Hexagonal Sc4InGa from first principles

The starting structure is that of Ni2In (P6_3/mmc), with Ni replaced by Sc and half of the In replaced by Ga in one ordered arrangement.

How was it computed?
The geometry is from PBE (VASP, 450 eV cutoff) under symmetry constraints. Values from the machine-learned potential MACE-MPA-0 follow a separate relaxation.

Computing times, on virtual CPUs of a shared server
Method | k-points | One run
PBE (VASP) | 8×8×6 | 1.9 min on 1 CPU
MACE-MPA-0 | n/a | under 1 s on 1 CPU
One run is the wall time to compute the 6-atom cell from scratch, at fixed geometry with those k-points, plus any analysis of its bands, orbitals and charges, which differs between methods.

The density of states is a broadened average over interpolated bands, and can be 20% or more from the value at the Fermi level itself.

What does the calculation predict?
Property | Method and value
Formation energy (eV/atom) | PBE gives −0.414, MACE-MPA-0 gives −0.419
Volume per atom (Å³) | PBE gives 21.98, MACE-MPA-0 gives 22.08
Bulk modulus (GPa) | PBE gives 69, MACE-MPA-0 gives 68
Density of states at E_F (states/eV per atom) | PBE gives 1.34
Shear modulus (GPa) | PBE gives 38, MACE-MPA-0 gives 41
Highest phonon at Γ (cm⁻¹) | PBE gives 241, MACE-MPA-0 gives 236

It has no band gap in PBE, and the states at the Fermi level are mainly Sc d.

What is known of its stability?
At 0 K, PBE finds no imaginary vibration at the zone centre.

Where are the atoms?
{"space_group": "P-6m2 (No. 187)", "abc_angstrom": [4.951, 4.951, 6.211], "angles": [90, 90, 120], "sites": [["Sc", "2g", 0, 0, 0.2542], ["Sc", "1f", 0.6667, 0.3333, 0.5], ["Sc", "1c", 0.3333, 0.6667, 0], ["Ga", "1d", 0.3333, 0.6667, 0.5], ["In", "1e", 0.6667, 0.3333, 0]]}